Ti2MoAl8Ni (P3m1)

Ti2MoAl8Ni was modelled from Ta2MoCo8Ni (P3m1; itself made from TaCo3 by substitution) by replacing Co by Al, then replacing Ta by Ti.

Method
Structure relaxed by r2SCAN in the program VASP. Also run on that structure: the hybrid HSE06 (VASP). Relaxed separately: PBEsol (VASP).

Computing times, on virtual CPUs of a shared Intel Xeon server
Method | k-points | One run
r2SCAN (VASP) | 7×7×4 | not given
r2SCAN (GPAW) | 7×7×4 | 8.1 min on 8 CPUs
PBEsol (VASP) | 7×7×4 | not given
TM (VASP) | 7×7×4 | not given
HSE06 (VASP) | 6×6×4 | not given
N12-SX (VASP) | 6×6×4 | not given
One run is the wall time to compute the 12-atom cell from scratch, at fixed geometry with those k-points, plus any analysis of its bands, orbitals and charges, which differs between methods. HSE06 (VASP) takes its exact exchange from every second k-point along each axis. N12-SX (VASP) takes its exact exchange from every second k-point along each axis.

The properties listed below are for a state with no moment on Ni. HSE06 tends to make a metal's bands too wide and its moments too large, so a GGA is often nearer to measurement. The density of states is a broadened average over interpolated bands, and can be 20% or more from the value at the Fermi level itself.

Properties
Property | Method and value
Formation energy (eV/atom) | r2SCAN gives −0.326, PBEsol gives −0.280
Volume per atom (Å³) | r2SCAN gives 14.93, PBEsol gives 14.89
Density of states within 0.4 eV of E_F (states/eV per atom) | r2SCAN gives 0.56, HSE06 gives 0.38, PBEsol gives 0.59

It has no band gap in r2SCAN, and the states at the Fermi level are mainly Ti d and Mo d. It has none in HSE06 or N12-SX either. The force field EAM disagrees on the volume per atom, giving 16.52 Å³.

Stability
At 0 K, the machine-learned potential PET-OMat-S finds no imaginary vibration in a supercell of 48 atoms.

Structure
data_Ti2MoAl8Ni
_symmetry_space_group_name_H-M 'P3m1'
_symmetry_Int_Tables_number 156
_cell_length_a 5.134
_cell_length_b 5.134
_cell_length_c 7.846
_cell_angle_alpha 90
_cell_angle_beta 90
_cell_angle_gamma 120
loop_
_atom_site_label
_atom_site_fract_x
_atom_site_fract_y
_atom_site_fract_z
Al1 0.3333 0.6667 0.4994
Al2 0.5039 0.0078 0.7642
Al3 0.1641 0.3283 0.2349
Al4 0 0 0.5597
Ni1 0.3333 0.6667 0.9982
Mo1 0.6667 0.3333 0.434
Ti1 0.6667 0.3333 0.0766
Ti2 0 0 0.9349